Crystal record: V4BiO10 (C2/m)

The starting structure is that of V4HgO10 (C2/m), with Hg replaced by Bi.

Method
VASP relaxed the atoms and the lattice in PBE+U, with PBE PAW potentials (O, V_pv, Bi), a 520 eV cutoff, Gaussian smearing of 0.05 eV, U = 3.25 eV on V d and 6×3×6 k-points along the computed cell's own vectors. r2SCAN was run once at that geometry, with no U, from the same starting spins. The spins are collinear and spin–orbit coupling is left out, so no moment has an orbital part. An atom's moment is the part within a sphere round it, so the atoms' moments needn't add up to the cell's. In a test, such moments on V to Ni lay typically 0.2 to 0.4 μB from measured ordered moments. In a test, a search of spin orders like the one below ended with antiparallel spins for three in four known antiferromagnets, and with parallel ones for seven in eight ferromagnets.

Computing times, on virtual CPUs of a shared Intel Xeon server
Method | k-points | Work | Runs | Total CPU time
PBE+U (VASP) | 6×3×6 | 1 cell of 30 atoms, relaxed | 6 | 17 h
r2SCAN (VASP) | 6×3×6 | 1 cell of 30 atoms, fixed geometry | 1 | 5.1 h
A total includes any relaxation, mostly from another method's geometry, and further runs for band edges, spin states, other properties or references, whose cells and meshes can differ.

The atoms moved far, or the cell changed much in shape, as it relaxed. So its bonds may not be those of the starting structure. The PBE+U formation energy is against the pure elements, each relaxed by the same method but with no U on V. It includes the fitted corrections of Wang et al. (2021) that the Materials Project uses: −0.687 eV for each O and −1.700 eV for each V. In a test on known compounds, such values lay typically 0.05 eV per atom from measured enthalpies, and over 0.18 in one case of ten. It doesn't show whether the crystal is stable against other compounds.

Structure
The crystal is monoclinic (C2/m). Its 30-atom cell in fractional coordinates:
a, b, c = 3.773, 9.837, 10.6 Å; α, β, γ = 81.59°, 100.25°, 90°
O 0.8313 0.6412 0.6626
O 0.2277 0.7275 0.4554
O 0.2844 0.4344 0.5688
O 0.3468 0.1157 0.6935
O 0.6532 0.8843 0.3065
O 0.1687 0.3588 0.3374
O 0.4756 0.1216 0.9512
O 0.0811 0.0403 0.1622
O 0.398 0.8144 0.7959
O 0.8929 0.3742 0.7859
O 0.2075 0.1074 0.415
O 0.7925 0.8926 0.585
O 0.966 0.6621 0.932
O 0.034 0.3379 0.068
O 0.602 0.1856 0.2041
O 0.7723 0.2725 0.5446
O 0.7156 0.5656 0.4312
O 0.1071 0.6258 0.2141
O 0.5244 0.8784 0.0488
O 0.9189 0.9597 0.8378
V 0.19 0.5614 0.38
V 0.5839 0.9953 0.1678
V 0.2577 0.2278 0.5154
V 0.4161 0.0047 0.8322
V 0.81 0.4386 0.62
V 0.7423 0.7722 0.4846
V 0.1176 0.2272 0.2351
V 0.8824 0.7728 0.7649
Bi 0.4709 0.3401 0.9417
Bi 0.5291 0.6599 0.0583

Spin moments in μB, in the same order of atoms:
PBE+U: −0.07 −0.02 −0.01 −0.04 −0.04 −0.07 −0.01 −0.02 −0.01 −0.06 −0.10 −0.10 −0.03 −0.03 −0.01 −0.02 −0.01 −0.06 −0.01 −0.02 1.06 0.10 1.04 0.10 1.06 1.04 1.04 1.04 0.02 0.02
r2SCAN: −0.10 −0.03 −0.01 −0.06 −0.06 −0.10 −0.01 −0.02 0.00 −0.07 −0.12 −0.12 −0.04 −0.04 0.00 −0.03 −0.01 −0.07 −0.01 −0.02 1.04 0.21 0.97 0.21 1.04 0.97 1.05 1.05 0.03 0.03

Results
Net spin moment of the 30-atom cell: PBE+U gives 6.00 μB, r2SCAN gives 6.00 μB
Formation energy: PBE+U gives −2.273 eV/atom
Volume: PBE+U gives 12.76 Å³ per atom

In PBE+U the state given has parallel spins, and a gap at the computed k-points. Its spins started with sizes of 3 μB on V. The crystal was first relaxed from a start with parallel spins, and two other patterns of signs were then tried at that geometry. The first state is the one given. The nearest other had antiparallel spins that don't cancel, with a net moment of 4.00 μB for this cell, and lay 3 meV per atom of V above it. So small a difference leaves the true order open. The relaxation kept the symmetry of the atoms and their starting spins. Any distortions of under 0.02 Å were then averaged out.